Cu3S2Cl2 (I213)

This crystal was built from Hg3Se2Cl2 (I213) by replacing Hg by Cu, then replacing Se by S.

How was it computed?
r2SCAN: meta-GGA DFT (VASP), gave the structure
PBEsol: plane-wave DFT (GPAW), relaxed for itself
MACE-MPA-0: machine-learned potential, relaxed for itself

Computing times, on virtual CPUs of a shared Intel Xeon server
Method | k-points | One run
r2SCAN (VASP) | 5×5×5 | not given
r2SCAN (GPAW) | 5×5×5 | 3.2 min on 6 CPUs
PBEsol (GPAW) | 5×5×5 | 2.6 min on 2 CPUs
v2-sregTM (VASP) | 5×5×5 | not given
MACE-MPA-0 | n/a | under 1 s on 1 CPU
PBEsol+DMFT (w2dynamics) | 6×6×6 | not given
One run is the wall time to compute the 14-atom cell from scratch, at fixed geometry with those k-points, plus any analysis of its bands, orbitals and charges, which differs between methods. DMFT's k-points and times are for primitive cells, which can have fewer atoms, and one run covers its bands and all the iterations of its loop.

The formation energy's elemental references include the S8 molecule. The density of states is a broadened average over interpolated bands, and can be 20% or more from the value at the Fermi level itself.

Where are the atoms?
The crystal is cubic, I213 (No. 199), with a = 8.297 Å. Its sites are Cl 8a (0.278, 0.278, 0.278); S 8a (0.029, 0.029, 0.029); Cu 12b (0, 1/4, 0.895).

What does the calculation predict?
Property | Method and value
Formation energy (eV/atom) | r2SCAN gives −0.330, PBEsol gives −0.234, MACE-MPA-0 gives −0.282
Volume per atom (Å³) | r2SCAN gives 20.40, PBEsol gives 20.05, MACE-MPA-0 gives 21.14
Bulk modulus (GPa) | MACE-MPA-0 gives 45
Density of states within 0.4 eV of E_F (states/eV per atom) | r2SCAN gives 0.82, PBEsol gives 0.81

It has no band gap in r2SCAN, and the states at the Fermi level are mainly Cu d and S p. Dynamical mean-field theory (PBEsol+DMFT in w2dynamics; U = 9.4 eV and J = 0.98 eV on Cu d; a static U of 4 eV on Cl p and 3 eV on S p) describes the paramagnet at 600 K. Such results depend on U and J, and some true Mott insulators stay metals. The paramagnet is a Fermi liquid. It has a mass enhancement of 1.0 and no large unscreened d moment.

What is known of its stability?
At 0 K, MACE-MPA-0 finds no imaginary vibration at the zone centre.